Trigonal Ga3Cd2 from first principles

This crystal was derived from Ga3Sn2 (R-3m) by replacing Sn by Cd.

Method
The geometry is from PBEsol (our DFT code, 420 eV cutoff) under symmetry constraints. Values from the hybrid HSE06 (our DFT code), the machine-learned potential MACE-MPA-0 and r2SCAN (GPAW) follow a separate relaxation.

Computing times, on virtual CPUs of a shared AMD EPYC server
Method | k-points | One run
PBEsol (our DFT code) | 10×10×10 | 35 s on 1 CPU
r2SCAN-L (VASP) | 10×10×10 | not given
r2SCAN (GPAW) | 10×10×10 | not given
HSE06 (our DFT code) | 8×8×8 | 37 s on 6 CPUs
MACE-MPA-0 | n/a | under 1 s on 1 CPU
One run is the wall time to compute the 5-atom cell from scratch, at fixed geometry with those k-points, plus any analysis of its bands, orbitals and charges, which differs between methods.

The cell's proportions changed by 67% as it relaxed. A machine-learned potential finds that this structure, once disturbed, distorts and gains at least 27 meV per atom. HSE06 tends to make a metal's bands too wide and its moments too large, so a GGA is often nearer to measurement. The density of states is a broadened average over interpolated bands, and can be 20% or more from the value at the Fermi level itself.

Properties
Property | PBEsol | HSE06 | MACE-MPA-0 | r2SCAN
Formation energy (eV/atom) | 0.090 | 0.116 | 0.052 | n/a
Volume per atom (Å³) | 19.87 | 20.99 | 21.27 | 20.40
Density of states at E_F (states/eV per atom) | 0.35 | 0.32 | n/a | 0.35
Highest phonon at Γ (cm⁻¹) | 127 | n/a | 112 | n/a

It has no band gap in PBEsol. It has none in HSE06 either. With 14×14×14 k-points in place of 10×10×10, PBEsol gives a density of states at E_F of 0.39 states/eV per atom.

Stability
At 0 K, PBEsol finds almost no stiffness against one strain. In PBEsol it is unstable against its elements.

Structure
The crystal is trigonal (R-3m). Its primitive cell in POSCAR format:
Ga3Cd2
1.0
-4.6246 0 0
2.3123 -4.005 0
2.3123 1.335 5.3647
Ga Cd
3 2
Direct
0 0 0
0.7867 0.3934 0.1801
0.2133 0.6066 0.8199
0.4086 0.2043 0.6128
0.5914 0.7957 0.3872